Relaxed structures: SrBi3

Films of SrBi3 with (111) faces were cut to different thicknesses. Each has the bulk's composition, and bare surfaces. The in-plane lattice was held at the bulk's, and all atoms relaxed.

The (111) surface of SrBi3 (Pm-3m), 5.8 Å film, relaxed in PBEsol (GPAW):
8
Lattice="7.0523 0 0 -3.5261 6.1074 0 0 0 15.8804" pbc="T T F"
Sr 0 4.072 6.368
Bi 1.643 0.948 6.607
Bi 5.41 0.948 6.607
Bi 3.526 4.211 6.607
Bi -1.643 3.123 9.273
Bi 1.643 3.123 9.273
Bi 0 5.968 9.273
Sr 0 0 9.513

The (111) surface of SrBi3 (Pm-3m), 8.6 Å film, relaxed in PBEsol (GPAW):
12
Lattice="7.0523 0 0 -3.5261 6.1074 0 0 0 18.7608" pbc="T T F"
Bi 1.771 1.022 6.594
Bi 5.282 1.022 6.594
Sr 0 4.072 6.611
Bi 3.526 4.063 6.594
Sr 0 0 9.38
Bi 3.526 0 9.38
Bi -1.763 3.054 9.38
Bi 1.763 3.054 9.38
Sr 3.526 2.036 12.15
Bi 0 2.044 12.167
Bi -1.756 5.085 12.167
Bi 1.756 5.085 12.167

The (111) surface of SrBi3 (Pm-3m), 11.5 Å film, relaxed in PBEsol (GPAW):
16
Lattice="7.0523 0 0 -3.5261 6.1074 0 0 0 21.6411" pbc="T T F"
Sr 0 4.072 6.522
Bi 1.655 0.956 6.584
Bi 5.397 0.956 6.584
Bi 3.526 4.196 6.584
Bi -1.724 3.076 9.306
Bi 1.724 3.076 9.306
Bi 0 6.062 9.306
Sr 0 0 9.58
Sr 3.526 2.036 12.061
Bi 0 2.081 12.335
Bi -1.724 5.067 12.335
Bi 1.724 5.067 12.335
Bi 1.871 1.08 15.058
Bi 5.181 1.08 15.058
Bi 3.526 3.947 15.058
Sr 0 4.072 15.119

The (111) surface of SrBi3 (Pm-3m), 14.4 Å film, relaxed in PBEsol (GPAW):
20
Lattice="7.0523 0 0 -3.5261 6.1074 0 0 0 24.5215" pbc="T T F"
Sr 0 4.072 6.534
Bi 1.699 0.981 6.58
Bi 5.353 0.981 6.58
Bi 3.526 4.146 6.58
Bi -1.752 3.06 9.336
Bi 1.752 3.06 9.336
Bi 0 6.095 9.336
Sr 0 0 9.485
Bi 0 2.036 12.261
Sr 3.526 2.036 12.261
Bi -1.763 5.09 12.261
Bi 1.763 5.09 12.261
Sr 0 4.072 15.037
Bi 1.752 1.012 15.186
Bi 5.3 1.012 15.186
Bi 3.526 4.084 15.186
Bi -1.699 3.091 17.941
Bi 1.699 3.091 17.941
Bi 0 6.033 17.941
Sr 0 0 17.987
